Crystal record: TaZn2Si (P4/mmm)

TaZn2Si was built from TiZn2Si (P4/mmm) by replacing Ti by Ta.

How was it computed?
Structure relaxed by r2SCAN in our DFT code. Relaxed separately: the hybrid HSE06 (our DFT code).

Computing times, on virtual CPUs of a shared Intel Xeon server
Method | k-points | One run
r2SCAN (our DFT code) | 9×9×9 | 31 s on 1 CPU
r2SCAN+D3(BJ)-ATM (our DFT code) | 9×9×9 | 15 s on 1 CPU
HSE06 (our DFT code) | 7×7×7 | 42 s on 2 CPUs
One run is the wall time to compute the 4-atom cell from scratch, at fixed geometry with those k-points, plus any analysis of its bands, orbitals and charges, which differs between methods.

The plasma energy is the unscreened one, from the bands' slopes on the Fermi surface, which was sampled on a fine grid of its own, and not on the k-mesh. It is not the plasmon's energy, which is shifted by transitions between bands. Among metals that have been measured, Drude fits to optical data mostly come within 10% of such values for simple and noble metals. They are up to about 40% lower for transition metals and their compounds, and lower still for strongly correlated ones. The mean over directions is a root mean square. Spin-orbit coupling can matter with Ta: in tests on metals with 5d elements, it lowered the plasma energy by 5% typically and 17% at most. The product ρλ of resistivity and mean free path follows from the Fermi surface alone, which was sampled on a fine grid of its own, and not on the k-mesh. It assumes one mean free path λ for all electrons, and gives neither ρ nor λ by itself. The smaller it is, the less resistivity a thin film's or wire's surfaces add. As a guide to real films it is rough: among metals that have been measured, fits to resistivity against thickness match it for some, and are larger for most, at times tenfold. The mean over directions is a harmonic one. Spin-orbit coupling can matter with Ta: in tests on W and Pt, it raised ρλ by 10 to 25%. HSE06 tends to make a metal's bands too wide and its moments too large, so a GGA is often nearer to measurement.

Where are the atoms?
{"space_group": "P4/mmm (No. 123)", "abc_angstrom": [3.765, 3.765, 4.079], "angles": [90, 90, 90], "sites": [["Si", "1c", 0.5, 0.5, 0], ["Ta", "1a", 0, 0, 0], ["Zn", "2e", 0, 0.5, 0.5]]}

What does the calculation predict?
Property | r2SCAN | HSE06
Formation energy (eV/atom) | −0.035 | −0.037
Volume per atom (Å³) | 14.46 | 14.72
Drude plasma energy (mean over directions), in eV | 7.00 | n/a
Resistivity times mean free path, ρλ (mean over directions), in 10⁻¹⁶ Ω m² | 8.2 | n/a

It has no band gap in r2SCAN. It has none in HSE06 either. VdW-DF2 in the program VASP disagrees on the formation energy, giving 0.179 eV/atom.

What is known of its stability?
At 0 K, HSE06 finds no imaginary vibration at the zone centre, though the machine-learned potential PET-OMat-S finds it unstable, with imaginary vibration at the zone centre (down to 56i cm⁻¹).